Relaxed structures: Ba2Zn3O5

In Ba2Zn3O5 at 4 GPa, every Ba atom was replaced by Mg, Sr or Cd. Each began in the structure of Ba2Zn3O5, and the atoms and the lattice relaxed at 4 GPa within its symmetry.

Ba2Zn3O5 (Immm), at 4 GPa, relaxed in PBE (Quantum ESPRESSO):
{"group": "Immm", "cell": {"a": 3.608, "b": 4.272, "c": 18.498}, "sites": [["Ba", "4i", 0, 0, 0.3898], ["O", "2d", 0, 0.5, 0], ["O", "4i", 0, 0, 0.1062], ["O", "4j", 0, 0.5, 0.2338], ["Zn", "2a", 0, 0, 0], ["Zn", "4i", 0, 0, 0.2145]]}

Sr2Zn3O5 (Immm), at 4 GPa, relaxed in PBE (Quantum ESPRESSO):
{"group": "Immm", "cell": {"a": 3.335, "b": 4.216, "c": 18.386}, "sites": [["O", "2d", 0, 0.5, 0], ["O", "4i", 0, 0, 0.1059], ["O", "4j", 0, 0.5, 0.2204], ["Sr", "4i", 0, 0, 0.3938], ["Zn", "2a", 0, 0, 0], ["Zn", "4i", 0, 0, 0.2143]]}
